Relaxed structures: YSc6GaN8

One point defect at a time was put into YSc6GaN8: Sc vacancy (site 2 of 6); Y-on-Sc antisite (site 5 of 6). The perfect cell has 32 atoms. Its lattice was held, and the atoms relaxed.

YSc6GaN8 (Pmm2), relaxed in r2SCAN:
{"group": "Pmm2", "cell": {"a": 4.534, "b": 4.546, "c": 9.054}, "sites": [["Ga", "1c", 0.5, 0, 0.9865], ["N", "1a", 0, 0, 0.51], ["N", "1a", 0, 0, 0.9896], ["N", "1b", 0, 0.5, 0.2474], ["N", "1b", 0, 0.5, 0.7512], ["N", "1c", 0.5, 0, 0.2577], ["N", "1c", 0.5, 0, 0.757], ["N", "1d", 0.5, 0.5, 0.5037], ["N", "1d", 0.5, 0.5, 0.9992], ["Sc", "1a", 0, 0, 0.7508], ["Sc", "1b", 0, 0.5, 0.5046], ["Sc", "1b", 0, 0.5, 0.9949], ["Sc", "1c", 0.5, 0, 0.5028], ["Sc", "1d", 0.5, 0.5, 0.2477], ["Sc", "1d", 0.5, 0.5, 0.7524], ["Y", "1a", 0, 0, 0.2445]]}

YSc6GaN8 (Pmm2), relaxed in PBEsol:
{"group": "Pmm2", "cell": {"a": 4.502, "b": 4.516, "c": 9.003}, "sites": [["Ga", "1a", 0, 0, 0.9872], ["N", "1a", 0, 0, 0.2592], ["N", "1a", 0, 0, 0.7557], ["N", "1b", 0, 0.5, 0.5036], ["N", "1b", 0, 0.5, 0.9994], ["N", "1c", 0.5, 0, 0.5097], ["N", "1c", 0.5, 0, 0.9898], ["N", "1d", 0.5, 0.5, 0.2472], ["N", "1d", 0.5, 0.5, 0.751], ["Sc", "1a", 0, 0, 0.503], ["Sc", "1b", 0, 0.5, 0.2484], ["Sc", "1b", 0, 0.5, 0.7519], ["Sc", "1c", 0.5, 0, 0.7502], ["Sc", "1d", 0.5, 0.5, 0.5044], ["Sc", "1d", 0.5, 0.5, 0.9948], ["Y", "1c", 0.5, 0, 0.2446]]}

YSc6GaN8 (Pmm2), relaxed in r2SCAN+rVV10:
{"group": "Pmm2", "cell": {"a": 4.526, "b": 4.537, "c": 9.03}, "sites": [["Ga", "1c", 0.5, 0, 0.9878], ["N", "1a", 0, 0, 0.5097], ["N", "1a", 0, 0, 0.9897], ["N", "1b", 0, 0.5, 0.2476], ["N", "1b", 0, 0.5, 0.7512], ["N", "1c", 0.5, 0, 0.2565], ["N", "1c", 0.5, 0, 0.7567], ["N", "1d", 0.5, 0.5, 0.5033], ["N", "1d", 0.5, 0.5, 0.9993], ["Sc", "1a", 0, 0, 0.7509], ["Sc", "1b", 0, 0.5, 0.5044], ["Sc", "1b", 0, 0.5, 0.995], ["Sc", "1c", 0.5, 0, 0.503], ["Sc", "1d", 0.5, 0.5, 0.2477], ["Sc", "1d", 0.5, 0.5, 0.7525], ["Y", "1a", 0, 0, 0.2446]]}

A neutral Sc vacancy (site 2 of 6) in YSc6GaN8 (Pmm2), 32-atom cell, relaxed in r2SCAN:
31
Lattice="-4.5457 4.5335 0 4.5457 4.5335 0 0 -4.5335 -9.0543" pbc="T T T"
N 0 -2.267 -8.972
Sc 2.273 -2.205 -9.046
N -2.273 0 -9.027
Sc 2.273 2.205 -9.046
N 0 2.267 -8.972
N 2.273 0 -8.918
Sc -2.273 0 -6.874
Sc 0 -2.267 -6.82
N 0.006 0 -6.819
Sc 2.273 0 -6.769
N -2.273 2.272 -6.806
Sc 0 2.267 -6.82
N 2.273 2.261 -6.806
N -0.006 4.534 -6.819
N -2.273 0 -4.706
N 0 -2.267 -4.59
Sc -0.045 0 -4.56
N 2.273 0 -4.566
N 0 2.267 -4.59
Sc 0.045 4.534 -4.56
Sc -2.273 2.235 -4.545
Sc 2.273 2.299 -4.545
N 2.273 2.112 -2.252
N -2.273 2.422 -2.252
N 0.135 0 -2.184
Y 0 2.267 -2.226
Sc -2.273 4.534 -2.222
N -0.135 4.534 -2.184
Y 0 6.8 -2.226
Ga 0.056 4.534 -0.003
Ga 4.49 4.534 -0.003

A neutral Sc vacancy (site 2 of 6) in YSc6GaN8 (Pmm2), 32-atom cell, relaxed in PBEsol:
31
Lattice="-4.5159 4.5024 0 4.5159 4.5024 0 0 -4.5024 -9.0028" pbc="T T T"
Sc 2.258 -2.191 -8.99
N -2.258 0 -8.977
Ga 0.05 0 -8.996
Ga 4.466 0 -8.996
Sc 2.258 2.191 -8.99
N 0 -2.251 -8.921
N 2.258 0 -8.868
N 0 2.251 -8.921
Sc 0 -2.251 -6.773
Sc -2.258 0 -6.827
N 0.006 0 -6.773
N 2.258 2.246 -6.766
N -2.258 2.256 -6.766
Sc 0 2.251 -6.773
N -0.006 4.502 -6.773
Sc 2.258 0 -6.725
N -2.258 0 -4.677
N 0 -2.251 -4.562
N 0 2.251 -4.562
Sc -0.041 0 -4.528
N 2.258 0 -4.542
Sc -2.258 2.219 -4.518
Sc 2.258 2.284 -4.518
Sc 0.041 4.502 -4.528
N 0.134 0 -2.215
N 2.258 2.101 -2.237
Y 0 2.251 -2.214
N -2.258 2.401 -2.237
Sc -2.258 4.502 -2.219
N -0.134 4.502 -2.215
Y 0 6.754 -2.214

A neutral Sc vacancy (site 2 of 6) in YSc6GaN8 (Pmm2), 32-atom cell, relaxed in r2SCAN+rVV10:
31
Lattice="-4.5366 4.5255 0 4.5366 4.5255 0 0 -4.5255 -9.0299" pbc="T T T"
Sc 2.268 -2.202 -9.023
N -2.268 0 -9.005
Sc 2.268 2.202 -9.023
N 0 -2.263 -8.948
N 2.268 0 -8.9
N 0 2.263 -8.948
Sc -2.268 0 -6.855
Sc 0 -2.263 -6.8
N 0.006 0 -6.802
Sc 2.268 0 -6.75
N -2.268 2.268 -6.787
Sc 0 2.263 -6.8
N 2.268 2.258 -6.787
N -0.006 4.526 -6.802
N -2.268 0 -4.689
N 0 -2.263 -4.577
N 2.268 0 -4.552
N 0 2.263 -4.577
Sc -0.045 0 -4.544
Sc -2.268 2.23 -4.53
Sc 2.268 2.296 -4.53
Sc 0.045 4.526 -4.544
N 0.131 0 -2.183
N 2.268 2.111 -2.247
Y 0 2.263 -2.22
N -2.268 2.415 -2.247
Sc -2.268 4.526 -2.218
N -0.131 4.526 -2.183
Y 0 6.788 -2.22
Ga 0.058 4.526 -0.002
Ga 4.478 4.526 -0.002

A neutral Y-on-Sc antisite (site 5 of 6) in YSc6GaN8 (Pmm2), 32-atom cell, relaxed in r2SCAN (doubtful: the cells may differ in a second way, such as a distortion that only some of them made, so their differences needn't come from the stated change):
32
Lattice="-4.5457 4.5335 0 4.5457 4.5335 0 0 -4.5335 -9.0543" pbc="T T T"
N -1.982 -0.022 -9.05
N 0.014 -2.622 -9.037
Sc -2.281 -2.216 -9.026
N 2.146 -0.024 -9.039
Sc -2.313 2.223 -9.027
N 0.008 2.378 -8.96
Ga 4.306 -0.035 -8.894
Ga 0.002 0.248 -8.889
Y -0.018 -2.247 -6.814
Sc -2.283 0.012 -6.794
Sc 2.234 0.012 -6.766
N 0.013 0.081 -6.825
N -2.24 2.264 -6.794
Sc -0.014 2.304 -6.752
N 2.209 2.284 -6.794
N -0.031 4.47 -6.809
N -2.281 0.004 -4.559
N -0.012 2.266 -4.585
Sc -0.018 0.026 -4.514
N 2.264 0.005 -4.541
Sc -2.278 2.274 -4.539
Sc 2.245 2.279 -4.537
N 4.535 2.264 -4.546
Sc -0.016 4.541 -4.525
N -0.016 -0.006 -2.375
N 0.021 4.546 -2.365
Sc 2.233 4.54 -2.252
N -2.287 2.278 -2.224
Y -0.017 2.273 -2.209
N 2.257 2.261 -2.227
Sc -2.275 4.541 -2.243
Y -0.017 6.824 -2.224

A neutral Y-on-Sc antisite (site 5 of 6) in YSc6GaN8 (Pmm2), 32-atom cell, relaxed in PBEsol (doubtful: the cells may differ in a second way, such as a distortion that only some of them made, so their differences needn't come from the stated change):
32
Lattice="-4.5159 4.5024 0 4.5159 4.5024 0 0 -4.5024 -9.0028" pbc="T T T"
N 0.011 -2.559 -8.986
Sc -2.272 -2.211 -8.972
N -2.015 -0.02 -8.997
N 2.146 -0.02 -8.988
Sc -2.29 2.221 -8.973
Ga 4.322 -0.027 -8.87
Ga -0.003 0.208 -8.867
N 0.004 2.347 -8.909
Y -0.018 -2.231 -6.771
Sc -2.272 0.011 -6.754
N 0.01 0.077 -6.779
N -2.224 2.252 -6.754
N 2.194 2.266 -6.754
N -0.022 4.442 -6.763
Sc 2.226 0.011 -6.734
Sc -0.015 2.281 -6.718
N -0.013 2.248 -4.556
N -2.266 0.003 -4.526
Sc -0.017 0.026 -4.494
N 2.249 0.003 -4.511
N 4.504 2.245 -4.514
Sc -2.264 2.26 -4.512
Sc 2.231 2.264 -4.51
Sc -0.016 4.511 -4.502
N -0.009 -0.004 -2.35
N 0.019 4.515 -2.337
N 2.242 2.25 -2.214
N -2.274 2.261 -2.211
Y -0.019 2.261 -2.202
Sc -2.268 4.51 -2.23
Sc 2.222 4.51 -2.238
Y -0.019 6.774 -2.207

A neutral Y-on-Sc antisite (site 5 of 6) in YSc6GaN8 (Pmm2), 32-atom cell, relaxed in r2SCAN+rVV10 (doubtful: the cells may differ in a second way, such as a distortion that only some of them made, so their differences needn't come from the stated change):
32
Lattice="-4.5366 4.5255 0 4.5366 4.5255 0 0 -4.5255 -9.0299" pbc="T T T"
N 0.011 -2.602 -9.012
Sc -2.277 -2.216 -9.001
N -1.997 -0.021 -9.024
N 2.149 -0.023 -9.015
Sc -2.306 2.224 -9.002
Ga 4.313 -0.031 -8.889
Ga -0.002 0.236 -8.885
N 0.005 2.366 -8.936
Y -0.017 -2.242 -6.795
Sc -2.28 0.012 -6.779
Sc 2.233 0.012 -6.754
N 0.011 0.079 -6.808
N -2.234 2.261 -6.776
N 2.205 2.278 -6.776
N -0.028 4.462 -6.791
Sc -0.014 2.297 -6.739
N -0.012 2.262 -4.571
N -2.277 0.004 -4.542
Sc -0.017 0.026 -4.504
N 2.259 0.004 -4.525
Sc -2.273 2.27 -4.525
Sc 2.241 2.274 -4.523
N 4.526 2.259 -4.531
Sc -0.016 4.533 -4.514
N -0.017 -0.005 -2.352
N 0.018 4.539 -2.34
N -2.283 2.273 -2.22
Y -0.017 2.271 -2.204
N 2.253 2.258 -2.222
Sc -2.272 4.533 -2.234
Sc 2.232 4.533 -2.244
Y -0.016 6.811 -2.216
